Ti4Ni2Al5 (P2/m)

This crystal was modelled from Ti4Co2Al5 (P2/m) by replacing Co by Ni.

r2SCAN: meta-GGA DFT, gave the structure
HSEsol: hybrid DFT, relaxed for itself
PBEsol: plane-wave DFT, relaxed for itself

Computing times, on virtual CPUs of a shared AMD EPYC server
Method | k-points | One run
r2SCAN | 5×10×4 | 82 s on 1 CPU
PBEsol | 5×10×4 | 58 s on 1 CPU
r2SCAN (second run) | 5×10×4 | 59 s on 1 CPU
HSEsol | 5×10×4 | 88 s on 6 CPUs
One run is the wall time to compute the 11-atom cell from scratch, at fixed geometry with those k-points, plus any analysis of its bands, orbitals and charges, which differs between methods.

The properties listed below are for a state with no moment on Ni. HSEsol tends to make a metal's bands too wide and its moments too large, so a GGA is often nearer to measurement. HSEsol is HSE06's screened hybrid on PBEsol in place of PBE. The density of states is a broadened average over interpolated bands, and can be 20% or more from the value at the Fermi level itself.

data_Ti4Ni2Al5
_symmetry_space_group_name_H-M 'P2/m'
_symmetry_Int_Tables_number 10
_cell_length_a 6.782
_cell_length_b 2.985
_cell_length_c 8.357
_cell_angle_alpha 90
_cell_angle_beta 94.37
_cell_angle_gamma 90
loop_
_atom_site_label
_atom_site_fract_x
_atom_site_fract_y
_atom_site_fract_z
Al1 0 0.5 0
Al2 0.0433 0.5 0.3285
Al3 0.6611 0.5 0.1438
Ti1 0.2778 0 0.5638
Ti2 0.314 0 0.1418
Ni1 0.424 0.5 0.3641

At 0 K, PBEsol finds no imaginary vibration at the zone centre.

Formation energy (eV/atom): r2SCAN gives −0.444, PBEsol gives −0.433
Volume per atom (Å³): r2SCAN gives 15.34, HSEsol gives 14.97, PBEsol gives 15.14
Bulk modulus (GPa): r2SCAN gives 126, PBEsol gives 125
Density of states within 0.4 eV of E_F (states/eV per atom): r2SCAN gives 0.62, HSEsol gives 0.42, PBEsol gives 0.68
Shear modulus (GPa): r2SCAN gives 78, PBEsol gives 76
Debye temperature from elasticity (K): r2SCAN gives 561, PBEsol gives 554

It has no band gap in r2SCAN, and the states at the Fermi level are mainly Ti d. It has none in HSEsol either. The machine-learned potential MACE-MPA-0 disagrees on the shear modulus, giving 54 GPa. The force field EAM has no result, as it relaxes the crystal to another structure.